Relaxed structures: ScRhAu2

In ScRhAu2, every Au atom was replaced by Cu or Pt. Each began in the structure of ScRhAu2, and the atoms and the lattice relaxed within its symmetry.

ScRhAu2 (P4/mmm), relaxed in LDA (VASP):
{"group": "P4/mmm", "cell": {"a": 3.903, "c": 4.15}, "sites": [["Au", "2e", 0, 0.5, 0.5], ["Rh", "1c", 0.5, 0.5, 0], ["Sc", "1a", 0, 0, 0]]}

ScRhAu2 (P4/mmm), relaxed in TM (VASP):
{"group": "P4/mmm", "cell": {"a": 3.946, "c": 4.202}, "sites": [["Au", "2e", 0, 0.5, 0.5], ["Rh", "1c", 0.5, 0.5, 0], ["Sc", "1a", 0, 0, 0]]}

ScRhCu2 (P4/mmm), relaxed in LDA (VASP):
{"group": "P4/mmm", "cell": {"a": 3.661, "c": 3.966}, "sites": [["Cu", "2e", 0, 0.5, 0.5], ["Rh", "1c", 0.5, 0.5, 0], ["Sc", "1a", 0, 0, 0]]}

ScRhCu2 (P4/mmm), relaxed in TM (VASP):
{"group": "P4/mmm", "cell": {"a": 3.722, "c": 4.007}, "sites": [["Cu", "2e", 0, 0.5, 0.5], ["Rh", "1c", 0.5, 0.5, 0], ["Sc", "1a", 0, 0, 0]]}

ScRhPt2 (P4/mmm), relaxed in LDA (VASP):
{"group": "P4/mmm", "cell": {"a": 3.876, "c": 3.943}, "sites": [["Pt", "2e", 0, 0.5, 0.5], ["Rh", "1c", 0.5, 0.5, 0], ["Sc", "1a", 0, 0, 0]]}

ScRhPt2 (P4/mmm), relaxed in TM (VASP):
{"group": "P4/mmm", "cell": {"a": 3.911, "c": 3.987}, "sites": [["Pt", "2e", 0, 0.5, 0.5], ["Rh", "1c", 0.5, 0.5, 0], ["Sc", "1a", 0, 0, 0]]}

ScRhPt2 (P4/mmm), held on the lattice of ScRhAu2, relaxed in r2SCAN (our DFT code):
{"group": "P4/mmm", "cell": {"a": 3.958, "c": 4.222}, "sites": [["Pt", "2e", 0, 0.5, 0.5], ["Rh", "1c", 0.5, 0.5, 0], ["Sc", "1a", 0, 0, 0]]}

ScRhPt2 (P4/mmm), held on the lattice of ScRhAu2, relaxed in PBEsol (our DFT code):
{"group": "P4/mmm", "cell": {"a": 3.931, "c": 4.182}, "sites": [["Pt", "2e", 0, 0.5, 0.5], ["Rh", "1c", 0.5, 0.5, 0], ["Sc", "1a", 0, 0, 0]]}

ScRhPt2 (P4/mmm), held on the lattice of ScRhAu2, relaxed in LDA (VASP):
{"group": "P4/mmm", "cell": {"a": 3.903, "c": 4.15}, "sites": [["Pt", "2e", 0, 0.5, 0.5], ["Rh", "1c", 0.5, 0.5, 0], ["Sc", "1a", 0, 0, 0]]}

ScRhPt2 (P4/mmm), held on the lattice of ScRhAu2, relaxed in TM (VASP):
{"group": "P4/mmm", "cell": {"a": 3.947, "c": 4.201}, "sites": [["Pt", "2e", 0, 0.5, 0.5], ["Rh", "1c", 0.5, 0.5, 0], ["Sc", "1a", 0, 0, 0]]}
